Monoclinic Ca3SO6 from first principles

This crystal was modelled from Pb3SO6 (P21/m) by replacing Pb by Ca.

rev-vdW-DF2: plane-wave DFT (VASP), gave the structure
HSE06@PBE: hybrid DFT (GPAW), at the rev-vdW-DF2 geometry

Computing times, on virtual CPUs of a shared server
Method | k-points | One run
rev-vdW-DF2 (VASP) | 3×4×3 | not given
HSE06@PBE (GPAW) | 2×2×2 | 6.5 min on 6 CPUs
One run is the wall time to compute the 20-atom cell from scratch, at fixed geometry with those k-points, plus any analysis of its bands, orbitals and charges, which differs between methods.

An atom moved by 1.0 Å as the cell relaxed, so its bonds may not be those that it was built with. The formation energy's elemental references include the S8 molecule.

Method | Band gap (eV) | Formation energy (eV/atom) | Volume per atom (Å³) | Harmonic-mean electron mass (m_e)
rev-vdW-DF2 | 3.49 | −2.634 | 13.49 | 0.530
HSE06@PBE | 5.33 | n/a | n/a | n/a

In rev-vdW-DF2 the gap is nearly direct; the valence edge is mainly O p; the conduction edge is mainly O s and Ca s. mBJ in the program VASP has no result, as it failed a test of convergence.

The crystal is monoclinic (P21/m). Its primitive cell in POSCAR format:
Ca3SO6
1.0
6.4692 0 0.1156
0 5.9368 0
-1.5001 0 6.9993
O S Ca
12 2 6
Direct
0.7189 0.4846 0.4278
0.2811 0.9846 0.5722
0.2811 0.5154 0.5722
0.7189 0.0154 0.4278
0.0458 0.25 0.2145
0.9542 0.75 0.7855
0.0509 0.25 0.8794
0.9491 0.75 0.1206
0.6742 0.547 0.9031
0.3258 0.047 0.0969
0.3258 0.453 0.0969
0.6742 0.953 0.9031
0.1822 0.25 0.0708
0.8178 0.75 0.9292
0.6724 0.25 0.1759
0.3276 0.75 0.8241
0.5519 0.25 0.6166
0.4481 0.75 0.3834
0.0378 0.25 0.5533
0.9622 0.75 0.4467